Crystal record: CrAsTe (P213)

The starting structure is a calculated one from the Alexandria database (agm002266191).

The geometry is from PBEsol (our DFT code, 420 eV cutoff) under symmetry constraints. Single-point runs followed with the hybrid HSE06 (our DFT code) and r2SCAN (VASP). Values from the machine-learned potential PET-OMat-S follow a separate relaxation.

Computing times, on virtual CPUs of a shared Intel Xeon server
Method | k-points | One run
PBEsol (our DFT code) | 4×4×4 | 75 s on 1 CPU
r2SCAN (VASP) | 4×4×4 | not given
TASK (VASP) | 4×4×4 | not given
HSE06 (our DFT code) | 3×3×3 | 2.9 min on 2 CPUs
HISS (our DFT code) | 3×3×3 | 3.7 min on 2 CPUs
PET-OMat-S | n/a | under 1 s on 1 CPU
PBEsol+DMFT (w2dynamics) | 6×6×6 | not given
One run is the wall time to compute the 12-atom cell from scratch, at fixed geometry with those k-points, plus any analysis of its bands, orbitals and charges, which differs between methods. DMFT's k-points and times are for primitive cells, which can have fewer atoms, and one run covers its bands and all the iterations of its loop.

Spin-orbit coupling is left out of the properties listed below, though the crystal holds Te. Bulk CrAsTe was computed with parallel spins. At its relaxed geometry under PBEsol, the lower of two antiparallel starts ends about 60 meV per magnetic atom higher, and no other order was tried.

The crystal is cubic (P213). Its primitive cell in extended XYZ format, in Å:
12
Lattice="6.2731 0 0 0 6.2731 0 0 0 6.2731" pbc="T T T"
Cr 1.669 1.669 1.669
Cr 1.468 4.605 4.805
Cr 4.805 1.468 4.605
Cr 4.605 4.805 1.468
As 5.466 5.466 5.466
As 3.943 0.807 2.33
As 2.33 3.943 0.807
As 0.807 2.33 3.943
Te 3.946 3.946 3.946
Te 5.464 2.327 0.81
Te 0.81 5.464 2.327
Te 2.327 0.81 5.464

Cr has 3 As at 2.52 and 3 Te at 2.70 Å.

At 0 K, PBEsol finds no imaginary vibration at the zone centre.

Property | PBEsol | HSE06 | PET-OMat-S | r2SCAN
Band gap (eV) | 0.51 | 1.20 | n/a | 0.84
Formation energy (eV/atom) | −0.103 | n/a | −0.136 | n/a
Spin moment per atom (μB) | 1.00 | 1.00 | n/a | 1.00
Volume per atom (Å³) | 20.57 | n/a | 21.81 | n/a
Bulk modulus (GPa) | 88 | n/a | 70 | n/a
Harmonic-mean electron mass (m_e) | 0.348 | n/a | n/a | 1.656

In PBEsol the valence edge is mainly Te p and As p. Dynamical mean-field theory (PBEsol+DMFT in w2dynamics; U = 4.5 eV and J = 0.7 eV on Cr d; a static U of 2 eV on As p and 2 eV on Te p) describes the paramagnet at 600 K. Such results depend on U and J, and a gap is typically 0.6 eV off. The paramagnet is an insulator, whose states are 22% Cr d just below the gap and 60% just above. It has a gap of about 0.8 eV and unscreened d moments of up to 3.3 μB.